Relaxed structures: RuCu4

In RuCu4, every Ru atom was replaced by Mo, Rh or W. Each began in the structure of RuCu4, and the atoms and the lattice relaxed within its symmetry.

RuCu4 (I4/mmm), relaxed in PBEsol (our DFT code):
{"group": "I4/mmm", "cell": {"a": 2.534, "c": 18.399}, "sites": [["Cu", "4e", 0, 0, 0.2021], ["Cu", "4e", 0, 0, 0.3948], ["Ru", "2a", 0, 0, 0]]}

RuCu4 (I4/mmm), relaxed in SG4 (VASP):
{"group": "I4/mmm", "cell": {"a": 2.537, "c": 18.431}, "sites": [["Cu", "4e", 0, 0, 0.2021], ["Cu", "4e", 0, 0, 0.395], ["Ru", "2a", 0, 0, 0]]}

RuCu4 (I4/mmm), relaxed in r2SCAN+SOC (our DFT code):
{"group": "I4/mmm", "cell": {"a": 2.541, "c": 18.515}, "sites": [["Cu", "4e", 0, 0, 0.2022], ["Cu", "4e", 0, 0, 0.3944], ["Ru", "2a", 0, 0, 0]]}

RhCu4 (I4/mmm), relaxed in PBEsol (our DFT code):
{"group": "I4/mmm", "cell": {"a": 2.598, "c": 17.558}, "sites": [["Cu", "4e", 0, 0, 0.2018], ["Cu", "4e", 0, 0, 0.3949], ["Rh", "2a", 0, 0, 0]]}

WCu4 (I4/mmm), relaxed in PBEsol (our DFT code):
{"group": "I4/mmm", "cell": {"a": 2.592, "c": 18.247}, "sites": [["Cu", "4e", 0, 0, 0.2034], ["Cu", "4e", 0, 0, 0.3913], ["W", "2a", 0, 0, 0]]}

WCu4 (I4/mmm), relaxed in SG4 (VASP):
{"group": "I4/mmm", "cell": {"a": 2.599, "c": 18.259}, "sites": [["Cu", "4e", 0, 0, 0.2034], ["Cu", "4e", 0, 0, 0.3913], ["W", "2a", 0, 0, 0]]}

WCu4 (I4/mmm), relaxed in r2SCAN+SOC (our DFT code):
{"group": "I4/mmm", "cell": {"a": 2.604, "c": 18.292}, "sites": [["Cu", "4e", 0, 0, 0.2035], ["Cu", "4e", 0, 0, 0.391], ["W", "2a", 0, 0, 0]]}
